Relaxed structures: NbW3S8

The Nb and W atoms of NbW3S8 were arranged in different patterns on the sites that they share. All patterns used one cell of 24 atoms with 8 of these sites, and the atoms and the lattice relaxed.

NbW3S8 (Pmm2), relaxed in PBE+D3(BJ):
{"group": "Pmm2", "cell": {"a": 3.193, "b": 11.982, "c": 5.536}, "sites": [["Nb", "1a", 0, 0, 0.3295], ["S", "2g", 0, 0.13, 0.6712], ["S", "2g", 0, 0.37, 0.3334], ["S", "2h", 0.5, 0.1328, 0.1621], ["S", "2h", 0.5, 0.37, 0.8335], ["W", "1b", 0, 0.5, 0.6667], ["W", "1c", 0.5, 0, 0.8366], ["W", "1d", 0.5, 0.5, 0.1667]]}
